Computed properties of PtCo3SiGe3 (Pm)

PtCo3SiGe3 was modelled from PtNi3SiGe3 (Pm; itself made from NiGe by substitution) by replacing Ni by Co.

The geometry is from PBEsol (VASP, 500 eV cutoff) under symmetry constraints. Values from the machine-learned potential MACE-MPA-0 follow a separate relaxation.

Computing times, on virtual CPUs of a shared server
Method | k-points | One run
PBEsol (VASP) | 7×11×7 | 4.1 min on 2 CPUs
SCAN (VASP) | 7×11×7 | 9.8 min on 8 CPUs
MACE-MPA-0 | n/a | under 1 s on 1 CPU
One run is the wall time to compute the 8-atom cell from scratch, at fixed geometry with those k-points, plus any analysis of its bands, orbitals and charges, which differs between methods.

The density of states is a broadened average over interpolated bands, and can be 20% or more from the value at the Fermi level itself. The properties listed below are for a state with no moment on Co.

The crystal is monoclinic (Pm). Its primitive cell in fractional coordinates:
a, b, c = 5.306, 3.301, 6.05 Å; α, β, γ = 90°, 90.67°, 90°
Si 0.1867 0 0.4082
Co 0.4911 0.5 0.3004
Co 0.0014 0 0.8013
Co 0.9978 0.5 0.2086
Ge 0.6996 0 0.087
Ge 0.2942 0.5 0.9404
Ge 0.8318 0.5 0.5647
Pt 0.4976 0 0.6893

Property | PBEsol | MACE-MPA-0
Formation energy (eV/atom) | −0.427 | −0.361
Volume per atom (Å³) | 13.24 | 13.72
Bulk modulus (GPa) | n/a | 160
Density of states at E_F (states/eV per atom) | 0.40 | n/a

It has no band gap in PBEsol, and the states at the Fermi level are mainly Co d. Local-orbital vdW-DF2 in the program SIESTA disagrees on the formation energy, giving −0.052 eV/atom.

At 0 K, MACE-MPA-0 finds no imaginary vibration in a supercell of 32 atoms.